Relaxed structures: BiVO4

In BiVO4, one Bi atom in 4 was replaced by Sb or Pb. All runs used one cell of 24 atoms, in which the atoms and the lattice relaxed.

BiVO4 (C2), relaxed in HSE06:
{"group": "C2", "cell": {"a": 7.878, "b": 5.726, "c": 5.323, "beta": 123.97}, "sites": [["Bi", "2a", 0, 0.9975, 0], ["O", "4c", 0.1093, 0.2437, 0.8269], ["O", "4c", 0.1912, 0.577, 0.5536], ["V", "2b", 0, 0.4091, 0.5]]}

BiVO4 (C2), relaxed in r2SCAN+rVV10:
{"group": "C2", "cell": {"a": 7.647, "b": 5.329, "c": 5.202, "beta": 123.84}, "sites": [["Bi", "2a", 0, 0.9656, 0], ["O", "4c", 0.1274, 0.2388, 0.8401], ["O", "4c", 0.1928, 0.596, 0.5365], ["V", "2b", 0, 0.4129, 0.5]]}

BiVO4 (C2), relaxed in CAM-B3LYP:
{"group": "C2", "cell": {"a": 7.972, "b": 5.76, "c": 5.342, "beta": 124.02}, "sites": [["Bi", "2a", 0, 0.9997, 0], ["O", "4c", 0.1037, 0.2436, 0.8233], ["O", "4c", 0.1901, 0.5756, 0.5581], ["V", "2b", 0, 0.4099, 0.5]]}

Sb substituting for Bi in BiVO4 (C2), 1 in 4, relaxed in HSE06:
24
Lattice="-2.9905 5.802 4.4116 -2.9905 -5.802 4.4116 7.936 0 0.0186" pbc="T T T"
O 1.115 0.437 1.874
O 5.086 -2.471 1.97
V 2.46 -0.522 2.192
V -1.469 2.36 2.197
O -0.181 -2.497 2.491
O 3.803 0.439 2.469
O 2.303 -1.459 3.637
O -1.615 1.401 3.627
O 2.312 4.302 3.639
O -1.699 -4.39 3.67
Sb -2.991 -5.697 4.412
Bi 0.977 -2.89 4.421
Bi -2.991 0.011 4.412
Bi 0.977 2.888 4.421
O 3.654 -4.39 5.172
O -0.348 -1.459 5.204
O 3.57 1.401 5.215
O -0.357 4.302 5.203
O 2.136 -2.497 6.351
O -1.848 0.439 6.373
V -0.505 -0.522 6.65
V 3.424 2.36 6.645
O -3.131 -2.471 6.872
O 0.84 0.437 6.968

Sb substituting for Bi in BiVO4 (C2), 1 in 4, relaxed in PBEsol:
24
Lattice="-2.8894 5.5415 4.3713 -2.8894 -5.5415 4.3713 7.6121 0 -0.0187" pbc="T T T"
O 0.976 0.474 1.931
O 4.804 -2.286 1.995
V 2.351 -0.504 2.16
V -1.432 2.265 2.183
O 3.719 0.477 2.339
O -0.087 -2.322 2.375
O 2.322 -1.412 3.647
O -1.448 1.325 3.646
O 2.32 4.091 3.634
O -1.515 -4.185 3.695
Sb -2.889 -5.51 4.371
Bi 0.917 -2.886 4.362
Bi -2.889 -0.111 4.371
Bi 0.917 2.641 4.362
O 3.349 -4.185 5.029
O -0.489 -1.412 5.077
O 3.281 1.325 5.077
O -0.487 4.091 5.09
O 1.92 -2.322 6.349
O -1.885 0.477 6.385
V 3.265 2.265 6.541
V -0.517 -0.504 6.563
O -2.971 -2.286 6.729
O 0.858 0.474 6.793

Sb substituting for Bi in BiVO4 (C2), 1 in 4, relaxed in r2SCAN:
24
Lattice="-2.9248 5.5654 4.3757 -2.9248 -5.5654 4.3757 7.7569 0 0.0151" pbc="T T T"
O 1.033 0.471 1.908
O 4.933 -2.301 1.99
V 2.403 -0.5 2.178
V -1.449 2.283 2.186
O -0.109 -2.337 2.418
O 3.767 0.474 2.397
O -1.511 1.324 3.634
O 2.327 4.1 3.639
O -1.584 -4.207 3.683
O 2.328 -1.422 3.652
Sb -2.925 -5.519 4.376
Bi 0.954 -2.882 4.383
Bi -2.925 -0.096 4.376
Bi 0.954 2.664 4.383
O 3.492 -4.207 5.084
O -0.421 -1.422 5.114
O 3.419 1.324 5.132
O -0.42 4.1 5.128
O 2.016 -2.337 6.349
O -1.859 0.474 6.369
V -0.496 -0.5 6.589
V 3.356 2.283 6.581
O -3.026 -2.301 6.776
O 0.874 0.471 6.858

Sb substituting for Bi in BiVO4 (C2), 1 in 4, relaxed in r2SCAN+rVV10:
24
Lattice="-2.8771 5.4027 4.3316 -2.8771 -5.4027 4.3316 7.6374 0 0.0198" pbc="T T T"
O 0.991 0.492 1.922
O 4.843 -2.192 2.001
V 2.366 -0.483 2.16
V -1.434 2.229 2.168
O 3.732 0.495 2.346
O -0.073 -2.23 2.368
O 2.337 -1.394 3.642
O -1.453 1.278 3.621
O 2.329 3.969 3.626
O -1.515 -4.085 3.668
Sb -2.877 -5.401 4.332
Bi 0.942 -2.873 4.342
Bi -2.877 -0.166 4.332
Bi 0.942 2.515 4.342
O 3.398 -4.085 5.015
O -0.454 -1.394 5.041
O 3.336 1.278 5.062
O -0.446 3.969 5.058
O 1.956 -2.23 6.315
O -1.849 0.495 6.337
V -0.483 -0.483 6.523
V 3.317 2.229 6.515
O -2.96 -2.192 6.682
O 0.892 0.492 6.761

Sb substituting for Bi in BiVO4 (C2), 1 in 4, relaxed in CAM-B3LYP:
24
Lattice="-3.0343 5.8202 4.4265 -3.0343 -5.8202 4.4265 8.0635 0 0.0263" pbc="T T T"
O 1.167 0.435 1.856
O 5.196 -2.486 1.957
V 2.501 -0.517 2.202
V -1.487 2.372 2.202
O -0.217 -2.509 2.534
O 3.835 0.437 2.512
O 2.302 -1.467 3.631
O -1.678 1.405 3.619
O 2.313 4.316 3.639
O -1.766 -4.411 3.661
Sb -3.034 -5.714 4.426
Bi 0.997 -2.89 4.44
Bi -3.034 0.023 4.426
Bi 0.997 2.908 4.44
O 3.761 -4.411 5.218
O -0.307 -1.467 5.248
O -0.318 4.316 5.241
O 3.673 1.405 5.261
O 2.212 -2.509 6.345
O -1.84 0.437 6.367
V -0.506 -0.517 6.677
V 3.482 2.372 6.677
O -3.201 -2.486 6.922
O 0.828 0.435 7.023

Pb substituting for Bi in BiVO4 (C2), 1 in 4, spin-polarized, relaxed in HSE06:
24
Lattice="-3.0522 5.9007 4.4297 -3.0522 -5.9007 4.4297 7.9905 0 -0.0509" pbc="T T T"
O 5.193 -2.509 1.864
O 1.088 0.392 1.93
V 2.451 -0.608 2.193
V 6.37 2.452 2.21
O -0.069 -2.501 2.38
O 3.774 0.372 2.423
O -1.531 -4.313 3.649
O -1.715 1.416 3.649
O 2.285 4.302 3.563
O 2.327 -1.504 3.657
Pb -3.052 -5.648 4.43
Bi 0.943 -2.937 4.404
Bi -3.052 0.002 4.43
Bi 0.943 2.916 4.404
O 3.418 -4.313 5.159
O -0.44 -1.504 5.151
O 3.601 1.416 5.16
O -0.399 4.302 5.246
O 1.955 -2.501 6.429
O -1.888 0.372 6.385
V -0.565 -0.608 6.616
V -4.484 2.452 6.599
O -3.307 -2.509 6.945
O 0.799 0.392 6.878

Pb substituting for Bi in BiVO4 (C2), 1 in 4, spin-polarized, relaxed in PBEsol (doubtful: it relaxed to a cell whose proportions differ from the given one's by over 8%):
24
Lattice="-2.9613 5.2964 4.2929 -2.9613 -5.2964 4.2929 7.7387 0 -0.0587" pbc="T T T"
O 4.892 -2.138 1.982
V 2.4 -0.453 2.126
O 1.059 0.56 2.074
V 6.231 2.191 2.099
O -0.065 -2.114 2.225
O 3.796 0.506 2.242
O -1.395 -4.006 3.595
O 2.417 -1.397 3.588
O -1.474 1.234 3.607
O 2.392 3.905 3.573
Bi 0.908 -2.833 4.263
Bi -2.961 -0.222 4.293
Bi 0.908 2.451 4.263
Pb -2.961 5.044 4.293
O 3.211 -4.006 4.932
O -0.601 -1.397 4.939
O 3.29 1.234 4.92
O -0.575 3.905 4.954
O 1.881 -2.114 6.302
O -1.98 0.506 6.285
V -0.584 -0.453 6.401
V -4.414 2.191 6.428
O -3.076 -2.138 6.545
O 0.758 0.56 6.453

Pb substituting for Bi in BiVO4 (C2), 1 in 4, spin-polarized, relaxed in r2SCAN:
24
Lattice="-3.0011 5.5123 4.3763 -3.0011 -5.5123 4.3763 7.8446 0 -0.0587" pbc="T T T"
O 5.025 -2.273 1.918
O 1.054 0.503 1.972
V 2.414 -0.528 2.156
V 6.27 2.294 2.172
O -0.048 -2.253 2.314
O 3.778 0.439 2.336
O -1.436 -4.109 3.63
O 2.362 -1.431 3.635
O 2.332 4.021 3.588
O -1.594 1.298 3.657
Bi 0.921 -2.877 4.347
Bi 0.921 2.609 4.347
Pb -3.001 -5.471 4.376
Bi -3.001 -0.143 4.376
O 3.437 1.298 5.037
O 3.278 -4.109 5.064
O -0.52 -1.431 5.059
O -0.489 4.021 5.106
O 1.89 -2.253 6.38
O -1.936 0.439 6.358
V -0.571 -0.528 6.538
V -4.427 2.294 6.522
O 0.788 0.503 6.722
O -3.183 -2.273 6.776

Pb substituting for Bi in BiVO4 (C2), 1 in 4, spin-polarized, relaxed in r2SCAN+rVV10 (doubtful: it relaxed to a cell whose proportions differ from the given one's by over 8%):
24
Lattice="-2.9498 5.2701 4.2984 -2.9498 -5.2701 4.2984 7.7334 0 -0.0419" pbc="T T T"
O 4.906 -2.119 1.967
O 1.032 0.554 2.008
V 2.384 -0.464 2.124
V 6.225 2.19 2.131
O -0.063 -2.1 2.245
O 3.763 0.497 2.272
O -1.4 -3.992 3.595
O 2.381 -1.391 3.592
O -1.495 1.228 3.615
O 2.376 3.868 3.591
Bi 0.917 -2.841 4.277
Bi -2.95 -0.227 4.298
Bi 0.917 2.426 4.277
Pb -2.95 5.111 4.298
O 3.329 1.228 4.939
O 3.234 -3.992 4.96
O -0.548 -1.391 4.963
O -0.542 3.868 4.964
O 1.896 -2.1 6.31
O -1.929 0.497 6.283
V -0.55 -0.464 6.431
V -4.391 2.19 6.423
O 0.801 0.554 6.546
O -3.072 -2.119 6.587

Pb substituting for Bi in BiVO4 (C2), 1 in 4, spin-polarized, relaxed in CAM-B3LYP:
24
Lattice="-3.0784 5.9362 4.4415 -3.0784 -5.9362 4.4415 8.0801 0 -0.0365" pbc="T T T"
O 1.116 0.376 1.912
V 2.478 -0.607 2.205
V 6.45 2.47 2.228
O -0.093 -2.524 2.415
O 3.791 0.369 2.465
O -0.272 3.405 2.548
O -1.585 -4.34 3.645
O -1.761 1.426 3.643
O 2.283 4.335 3.567
O 2.322 -1.516 3.657
Pb -3.078 -5.669 4.442
Bi 0.962 -2.943 4.423
Bi -3.078 0.017 4.442
Bi 0.962 2.949 4.423
O 3.508 -4.34 5.201
O -0.399 -1.516 5.19
O 3.685 1.426 5.204
O -0.36 4.335 5.279
O 2.195 3.405 6.298
O 2.016 -2.524 6.432
O -1.868 0.369 6.382
V -0.555 -0.607 6.642
V -4.526 2.47 6.619
O 0.807 0.376 6.934
